Relaxed structures: NdCo2Ge2

Films of NdCo2Ge2 with (101) faces were cut to different thicknesses. Each has the bulk's composition, and bare surfaces. Indices refer to the conventional cell of the ordered crystal (I4/mmm). The in-plane lattice was held at the bulk's, and all atoms relaxed.

NdCo2Ge2 (I4/mmm), spin-polarized, not the ground state, relaxed in PBEsol (VASP):
{"group": "I4/mmm", "cell": {"a": 3.933, "c": 10.277}, "sites": [["Co", "4d", 0, 0.5, 0.25], ["Ge", "4e", 0, 0, 0.3683], ["Nd", "2a", 0, 0, 0]]}

The (101) surface of NdCo2Ge2 (I4/mmm), 7.3 Å film, spin-polarized, not the ground state, relaxed in PBEsol (VASP):
10
Lattice="5.8433 0.0001 0 -1.3239 3.7038 0 0 0 19.3792" pbc="T T F"
Ge 4.418 1.579 6.468
Co 3.067 3.185 7.222
Nd 1.426 0.51 7.578
Co 4.177 1.493 8.821
Ge 2.475 2.973 9.385
Ge 0.172 2.15 9.994
Co 4.315 3.631 10.558
Nd 2.546 0.91 11.801
Co -0.419 1.939 12.157
Ge 4.073 3.544 12.911
